Relaxed structures: MgY3Cu8

In MgY3Cu8, one Cu atom in 24 (site 3 of 4) was replaced by Pd, Ag or Au. All runs used one cell of 36 atoms, in which the atoms and the lattice relaxed.

Pd substituting for Cu (site 3 of 4) in MgY3Cu8 (Cm), 1 in 24, relaxed in r2SCAN:
36
Lattice="0.0245 -8.8988 0.0082 -7.7436 4.4706 -0.0134 -0.0183 2.974 -8.4812" pbc="T T T"
Y -2.562 -1.454 -8.474
Y -5.184 2.995 -8.471
Y -0.018 2.951 -8.469
Cu -2.57 -4.43 -8.047
Cu -5.162 0.013 -8.048
Cu -7.711 4.456 -8.031
Mg -0.007 -2.978 -7.625
Mg -5.137 -2.93 -7.642
Mg -2.613 1.513 -7.641
Cu -1.303 -5.16 -5.98
Cu -2.578 -2.98 -5.983
Cu -6.424 -0.707 -5.986
Cu -3.897 -0.713 -5.989
Cu -1.268 -0.723 -5.97
Cu -5.16 1.471 -5.986
Cu -0.016 1.456 -5.97
Cu -6.489 3.735 -5.978
Cu -3.854 3.742 -5.987
Y -5.177 -2.968 -4.539
Y -7.721 1.496 -4.531
Y -2.589 1.526 -4.54
Cu 0.009 -5.933 -3.861
Cu -2.617 -1.452 -3.902
Cu -5.168 2.989 -3.879
Y -2.57 -4.4 -3.197
Y -5.138 0.005 -3.21
Y -0.043 -0.012 -3.19
Cu -1.269 -6.664 -1.689
Cu -5.145 -4.438 -1.698
Cu -6.447 -2.226 -1.696
Cu -3.913 -2.193 -1.701
Pd -1.281 -2.221 -1.694
Cu -7.689 -0.025 -1.693
Cu -2.622 0.044 -1.7
Cu -6.387 2.231 -1.693
Cu -3.862 2.257 -1.703

Pd substituting for Cu (site 3 of 4) in MgY3Cu8 (Cm), 1 in 24, relaxed in PBEsol:
36
Lattice="0.0206 -8.8272 0.0059 -7.6755 4.4315 -0.0106 -0.0152 2.9479 -8.4108" pbc="T T T"
Y -5.135 2.966 -8.414
Cu -2.549 -4.397 -7.983
Cu -5.117 0.009 -7.983
Cu -7.643 4.415 -7.965
Mg -0.005 -2.954 -7.551
Mg -5.094 -2.913 -7.568
Mg -2.584 1.495 -7.567
Cu -1.289 -5.125 -5.93
Cu -2.555 -2.955 -5.932
Cu -6.372 -0.707 -5.934
Cu -3.858 -0.712 -5.939
Cu -1.26 -0.722 -5.92
Cu -0.013 1.449 -5.92
Cu -5.115 1.461 -5.934
Cu -6.425 3.699 -5.926
Cu -3.823 3.707 -5.936
Y -5.13 -2.945 -4.49
Y -7.656 1.48 -4.477
Y -2.566 1.509 -4.49
Cu -2.594 -1.443 -3.863
Cu 0.007 -5.887 -3.826
Cu -5.121 2.962 -3.841
Y -2.549 -4.369 -3.176
Y -5.094 0.002 -3.189
Y -0.039 -0.012 -3.171
Cu -1.262 -6.613 -1.68
Cu -5.102 -4.403 -1.688
Cu -6.393 -2.209 -1.685
Cu -3.88 -2.179 -1.691
Pd -1.272 -2.203 -1.683
Cu -7.624 -0.026 -1.679
Cu -2.599 0.042 -1.69
Cu -6.335 2.209 -1.68
Cu -3.83 2.237 -1.691
Y -2.525 -4.395 -0.007
Y 0.001 -0.02 -0.003

Pd substituting for Cu (site 3 of 4) in MgY3Cu8 (Cm), 1 in 24, relaxed in HSE06:
36
Lattice="0.0291 -8.9916 0.0192 -7.8396 4.521 -0.0192 -0.0201 3.0154 -8.6205" pbc="T T T"
Y -2.579 -1.451 -8.573
Y -5.259 3.044 -8.574
Y -0.019 2.976 -8.578
Cu -2.597 -4.463 -8.175
Cu -5.221 0.022 -8.173
Cu -7.816 4.519 -8.171
Mg -5.188 -2.941 -7.768
Mg -2.65 1.545 -7.787
Mg -0.006 -3.01 -7.745
Cu -1.319 -5.198 -6.074
Cu -2.608 -3.006 -6.073
Cu -6.495 -0.703 -6.081
Cu -3.947 -0.714 -6.077
Cu -1.28 -0.722 -6.058
Cu -5.222 1.492 -6.086
Cu -0.023 1.475 -6.065
Cu -6.586 3.785 -6.082
Cu -3.899 3.796 -6.094
Y -5.252 -3.006 -4.637
Y -7.802 1.518 -4.623
Y -2.628 1.568 -4.646
Cu -2.646 -1.463 -3.971
Cu -5.233 3.029 -3.966
Cu 0.01 -5.989 -3.932
Y -2.595 -4.416 -3.214
Y -5.186 -0.002 -3.234
Y -0.068 -0.013 -3.215
Cu -1.283 -6.723 -1.708
Cu -5.209 -4.481 -1.724
Cu -6.518 -2.252 -1.72
Cu -3.954 -2.214 -1.716
Pd -1.287 -2.243 -1.726
Cu -7.777 -0.016 -1.726
Cu -2.652 0.044 -1.723
Cu -6.466 2.256 -1.73
Cu -3.905 2.287 -1.74

Pd substituting for Cu (site 3 of 4) in MgY3Cu8 (Cm), 1 in 24, relaxed in HISS:
36
Lattice="0.0364 -8.993 0.023 -7.8558 4.528 -0.0224 -0.024 3.0195 -8.6374" pbc="T T T"
Y -2.58 -1.445 -8.571
Y -0.024 2.973 -8.58
Y -5.272 3.053 -8.576
Cu -2.598 -4.459 -8.19
Cu -5.23 0.028 -8.189
Cu -7.833 4.527 -8.188
Mg -0.005 -3.011 -7.766
Mg -5.194 -2.931 -7.785
Mg -2.662 1.554 -7.807
Cu -1.322 -5.191 -6.086
Cu -2.613 -3.004 -6.082
Cu -6.504 -0.695 -6.095
Cu -3.957 -0.707 -6.087
Cu -1.282 -0.716 -6.066
Cu -5.23 1.497 -6.099
Cu -0.028 1.475 -6.075
Cu -6.607 3.795 -6.097
Cu -3.906 3.806 -6.108
Y -5.265 -3.004 -4.654
Y -2.636 1.58 -4.663
Y -7.811 1.526 -4.647
Cu -2.65 -1.459 -3.984
Cu -5.245 3.035 -3.981
Cu 0.014 -5.988 -3.942
Y -2.594 -4.402 -3.212
Y -5.194 0.002 -3.237
Y -0.078 -0.014 -3.216
Cu -1.278 -6.719 -1.709
Cu -5.216 -4.481 -1.726
Cu -6.523 -2.252 -1.723
Cu -3.959 -2.211 -1.716
Pd -1.284 -2.243 -1.727
Cu -7.786 -0.012 -1.731
Cu -2.658 0.046 -1.724
Cu -6.475 2.262 -1.736
Cu -3.908 2.292 -1.746

Ag substituting for Cu (site 3 of 4) in MgY3Cu8 (Cm), 1 in 24, relaxed in r2SCAN:
36
Lattice="0.0062 -8.9407 0.0105 -7.7575 4.4757 -0.0167 -0.0146 2.9902 -8.4837" pbc="T T T"
Y -7.755 -1.451 -8.464
Y -2.608 -1.499 -8.455
Y -5.174 2.99 -8.481
Cu -5.181 0.013 -8.054
Cu -2.591 -4.463 -8.042
Cu -7.715 4.457 -8.023
Mg -5.189 -2.971 -7.653
Mg -7.764 1.519 -7.662
Mg -2.608 1.51 -7.624
Cu -1.327 -5.199 -5.969
Cu -2.589 -3.01 -5.978
Cu -6.443 -0.715 -5.984
Cu -3.919 -0.716 -5.995
Cu -1.268 -0.725 -5.978
Cu -5.178 1.47 -5.987
Cu -6.488 3.747 -5.972
Cu -3.856 3.741 -5.984
Cu -7.762 5.944 -5.991
Y -5.163 -2.962 -4.549
Y -0.008 -2.979 -4.545
Y -2.595 1.481 -4.537
Cu -0.006 -5.954 -3.862
Cu -2.626 -1.464 -3.909
Cu -5.181 2.99 -3.878
Y -2.613 -4.502 -3.21
Y -5.189 0.014 -3.208
Y -7.738 4.518 -3.23
Cu -1.29 -6.701 -1.685
Cu -5.169 -4.465 -1.694
Cu -6.471 -2.236 -1.696
Cu -3.944 -2.22 -1.718
Ag -1.298 -2.229 -1.68
Cu -7.724 -0.052 -1.693
Cu -2.628 0.055 -1.718
Cu -6.399 2.243 -1.691
Cu -3.879 2.253 -1.697

Ag substituting for Cu (site 3 of 4) in MgY3Cu8 (Cm), 1 in 24, relaxed in PBEsol:
36
Lattice="0.0039 -8.8656 0.0083 -7.6865 4.4362 -0.015 -0.0132 2.9631 -8.4171" pbc="T T T"
Y -2.584 -1.489 -8.406
Y -7.684 -1.443 -8.414
Cu -2.568 -4.427 -7.982
Cu -5.134 0.009 -7.993
Cu -7.645 4.416 -7.961
Mg -5.141 -2.951 -7.579
Mg -7.693 1.501 -7.588
Mg -2.58 1.493 -7.555
Cu -1.31 -5.158 -5.924
Cu -2.567 -2.98 -5.932
Cu -6.39 -0.715 -5.936
Cu -3.878 -0.716 -5.947
Cu -1.263 -0.724 -5.93
Cu -5.13 1.459 -5.939
Cu -6.424 3.71 -5.924
Cu -3.825 3.706 -5.936
Cu -7.691 5.897 -5.942
Y -0.007 -2.955 -4.496
Y -5.119 -2.94 -4.5
Y -2.572 1.47 -4.491
Cu -2.604 -1.453 -3.87
Cu -0.007 -5.906 -3.828
Cu -5.132 2.963 -3.842
Y -2.587 -4.463 -3.192
Y -5.14 0.012 -3.19
Y -7.67 4.475 -3.21
Cu -1.281 -6.646 -1.678
Cu -5.124 -4.429 -1.686
Cu -6.414 -2.22 -1.687
Cu -3.908 -2.202 -1.709
Ag -1.288 -2.21 -1.669
Cu -7.653 -0.048 -1.681
Cu -2.604 0.052 -1.707
Cu -6.344 2.219 -1.679
Cu -3.843 2.234 -1.687
Y -5.113 -0.002 -0.011

Ag substituting for Cu (site 3 of 4) in MgY3Cu8 (Cm), 1 in 24, relaxed in HSE06:
36
Lattice="0.0051 -9.0527 0.0188 -7.8598 4.5308 -0.0207 -0.014 3.0353 -8.6022" pbc="T T T"
Y -5.241 3.034 -8.564
Y -7.862 -1.469 -8.545
Y -2.637 -1.506 -8.536
Cu -2.625 -4.511 -8.152
Cu -5.25 0.017 -8.167
Cu -7.819 4.522 -8.145
Mg -5.254 -2.998 -7.773
Mg -7.864 1.543 -7.779
Mg -2.639 1.535 -7.747
Cu -2.623 -3.048 -6.057
Cu -6.524 -0.715 -6.062
Cu -3.977 -0.719 -6.074
Cu -1.278 -0.726 -6.058
Cu -5.248 1.487 -6.068
Cu -6.582 3.801 -6.058
Cu -3.898 3.793 -6.069
Cu -7.864 6.017 -6.075
Cu -1.351 -5.257 -6.042
Y -5.228 -2.996 -4.635
Y -0.014 -3.008 -4.62
Y -2.632 1.499 -4.624
Cu -2.659 -1.481 -3.97
Cu -5.249 3.031 -3.95
Cu -0.007 -6.026 -3.922
Y -7.837 4.582 -3.251
Y -2.649 -4.558 -3.222
Y -5.259 0.015 -3.226
Cu -1.311 -6.785 -1.704
Cu -5.238 -4.518 -1.715
Cu -6.555 -2.262 -1.715
Ag -1.314 -2.255 -1.709
Cu -3.992 -2.246 -1.742
Cu -7.829 -0.046 -1.718
Cu -2.662 0.052 -1.745
Cu -6.49 2.272 -1.719
Cu -3.931 2.28 -1.724

Ag substituting for Cu (site 3 of 4) in MgY3Cu8 (Cm), 1 in 24, relaxed in HISS:
36
Lattice="0.0051 -9.059 0.0207 -7.8677 4.5339 -0.0219 -0.0143 3.0393 -8.6209" pbc="T T T"
Y -5.244 3.037 -8.565
Y -7.872 -1.47 -8.545
Y -2.639 -1.504 -8.538
Cu -2.628 -4.513 -8.169
Cu -5.256 0.018 -8.185
Cu -7.828 4.528 -8.166
Mg -5.259 -2.998 -7.796
Mg -7.872 1.545 -7.803
Mg -2.642 1.538 -7.767
Cu -1.356 -5.258 -6.053
Cu -2.626 -3.053 -6.071
Cu -6.529 -0.711 -6.075
Cu -3.985 -0.715 -6.087
Cu -1.275 -0.722 -6.072
Cu -5.255 1.486 -6.08
Cu -6.591 3.809 -6.073
Cu -3.898 3.798 -6.083
Cu -7.871 6.019 -6.088
Y -5.231 -2.994 -4.656
Y -0.017 -3.006 -4.641
Y -2.636 1.498 -4.643
Cu -2.661 -1.482 -3.985
Cu -5.255 3.034 -3.967
Cu -0.007 -6.029 -3.936
Y -7.841 4.589 -3.253
Y -2.653 -4.564 -3.222
Y -5.268 0.017 -3.227
Cu -1.312 -6.79 -1.704
Cu -5.243 -4.521 -1.716
Cu -6.56 -2.262 -1.716
Ag -1.315 -2.257 -1.714
Cu -3.996 -2.249 -1.744
Cu -7.839 -0.047 -1.72
Cu -2.664 0.052 -1.747
Cu -6.497 2.276 -1.723
Cu -3.935 2.28 -1.727

Au substituting for Cu (site 3 of 4) in MgY3Cu8 (Cm), 1 in 24, relaxed in r2SCAN:
36
Lattice="0.0138 -8.9355 0.0099 -7.7629 4.4797 -0.0161 -0.0168 2.9879 -8.4756" pbc="T T T"
Y -7.76 -1.463 -8.462
Y -2.589 -1.484 -8.454
Y -5.187 2.997 -8.47
Cu -2.587 -4.455 -8.038
Cu -5.18 0.013 -8.044
Cu -7.718 4.459 -8.01
Mg -5.174 -2.957 -7.65
Mg -7.768 1.51 -7.643
Mg -2.614 1.512 -7.635
Cu -1.32 -5.189 -5.968
Cu -2.587 -3.004 -5.972
Cu -6.446 -0.709 -5.978
Cu -3.915 -0.714 -5.99
Cu -1.269 -0.725 -5.964
Cu -5.183 1.471 -5.98
Cu -6.501 3.746 -5.967
Cu -3.86 3.747 -5.982
Cu -7.771 5.948 -5.98
Y -5.173 -2.963 -4.547
Y -0.003 -2.98 -4.518
Y -2.599 1.499 -4.541
Cu -0.002 -5.953 -3.858
Cu -2.633 -1.458 -3.906
Cu -5.185 2.995 -3.88
Y -2.608 -4.476 -3.199
Y -5.178 0.012 -3.208
Y -7.763 4.51 -3.217
Cu -1.287 -6.697 -1.687
Cu -5.167 -4.455 -1.697
Cu -6.471 -2.234 -1.694
Cu -3.94 -2.207 -1.71
Au -1.286 -2.232 -1.687
Cu -7.715 -0.049 -1.689
Cu -2.635 0.051 -1.711
Cu -6.394 2.24 -1.689
Cu -3.88 2.258 -1.699

Au substituting for Cu (site 3 of 4) in MgY3Cu8 (Cm), 1 in 24, relaxed in PBEsol:
36
Lattice="0.011 -8.8586 0.0093 -7.6917 4.4388 -0.0151 -0.015 2.9616 -8.4126" pbc="T T T"
Y -7.689 -1.451 -8.414
Y -2.569 -1.473 -8.406
Cu -2.564 -4.417 -7.98
Cu -5.134 0.01 -7.986
Cu -7.648 4.42 -7.954
Mg -5.13 -2.936 -7.578
Mg -7.697 1.496 -7.574
Mg -2.584 1.496 -7.562
Cu -1.304 -5.149 -5.923
Cu -2.564 -2.974 -5.928
Cu -6.392 -0.709 -5.932
Cu -3.874 -0.712 -5.944
Cu -1.262 -0.723 -5.92
Cu -5.135 1.461 -5.935
Cu -6.435 3.71 -5.923
Cu -3.828 3.711 -5.937
Cu -7.699 5.899 -5.934
Y -0.003 -2.954 -4.475
Y -5.125 -2.939 -4.5
Y -2.576 1.483 -4.494
Cu -2.608 -1.447 -3.87
Cu -0.003 -5.902 -3.825
Cu -5.136 2.968 -3.846
Y -2.583 -4.438 -3.182
Y -5.135 0.012 -3.19
Y -7.69 4.468 -3.2
Cu -1.278 -6.641 -1.678
Cu -5.121 -4.418 -1.688
Cu -6.414 -2.216 -1.685
Cu -3.905 -2.19 -1.702
Au -1.277 -2.212 -1.676
Cu -7.646 -0.047 -1.677
Cu -2.611 0.05 -1.702
Cu -6.339 2.217 -1.678
Cu -3.845 2.238 -1.689
Y -5.12 0.005 -0.008

Au substituting for Cu (site 3 of 4) in MgY3Cu8 (Cm), 1 in 24, relaxed in HSE06:
36
Lattice="0.0179 -9.0425 0.0184 -7.8685 4.5367 -0.02 -0.0178 3.0316 -8.5855" pbc="T T T"
Y -7.865 -1.484 -8.539
Y -2.608 -1.484 -8.532
Y -5.266 3.047 -8.547
Cu -2.618 -4.498 -8.143
Cu -5.246 0.019 -8.148
Cu -7.828 4.528 -8.125
Mg -5.23 -2.974 -7.763
Mg -2.652 1.542 -7.761
Mg -7.872 1.529 -7.745
Cu -3.969 -0.716 -6.061
Cu -5.255 1.49 -6.055
Cu -3.906 3.804 -6.065
Cu -1.337 -5.238 -6.04
Cu -2.619 -3.037 -6.044
Cu -6.526 -0.706 -6.049
Cu -1.28 -0.726 -6.033
Cu -0.013 1.485 -6.038
Cu -6.603 3.798 -6.047
Y -5.249 -3.002 -4.628
Y -7.866 1.525 -4.596
Y -2.639 1.533 -4.627
Cu -2.662 -1.474 -3.957
Cu 0 -6.022 -3.912
Cu -5.255 3.038 -3.948
Y -2.644 -4.511 -3.206
Y -5.233 0.007 -3.222
Y -0.016 0.035 -3.212
Cu -1.307 -6.774 -1.705
Cu -5.237 -4.5 -1.719
Cu -6.555 -2.257 -1.712
Au -1.293 -2.26 -1.712
Cu -3.98 -2.23 -1.724
Cu -7.817 -0.04 -1.715
Cu -2.667 0.043 -1.729
Cu -6.485 2.269 -1.72
Cu -3.933 2.289 -1.728

Au substituting for Cu (site 3 of 4) in MgY3Cu8 (Cm), 1 in 24, relaxed in HISS:
36
Lattice="0.0177 -9.0493 0.0208 -7.8763 4.54 -0.0221 -0.0187 3.0361 -8.5985" pbc="T T T"
Y -7.873 -1.487 -8.538
Y -2.607 -1.48 -8.53
Y -5.275 3.052 -8.545
Cu -2.621 -4.499 -8.157
Cu -5.252 0.019 -8.16
Cu -7.839 4.534 -8.141
Mg -5.231 -2.972 -7.782
Mg -7.88 1.528 -7.761
Mg -2.657 1.547 -7.782
Cu -2.623 -3.041 -6.053
Cu -6.532 -0.703 -6.058
Cu -3.976 -0.715 -6.067
Cu -5.262 1.49 -6.065
Cu -6.617 3.804 -6.059
Cu -3.907 3.812 -6.078
Cu -1.342 -5.236 -6.048
Cu -1.279 -0.723 -6.041
Cu -0.015 1.485 -6.046
Y -5.258 -3.005 -4.646
Y -7.874 1.529 -4.608
Y -2.644 1.539 -4.645
Cu -2.663 -1.476 -3.966
Cu -5.261 3.041 -3.963
Cu -0.001 -6.025 -3.922
Y -2.649 -4.511 -3.204
Y -5.235 0.004 -3.221
Y -0.021 0.038 -3.211
Cu -1.308 -6.776 -1.704
Cu -5.244 -4.504 -1.72
Cu -6.56 -2.259 -1.712
Au -1.294 -2.262 -1.715
Cu -3.982 -2.234 -1.723
Cu -7.826 -0.039 -1.719
Cu -2.667 0.041 -1.729
Cu -6.492 2.272 -1.726
Cu -3.938 2.29 -1.732
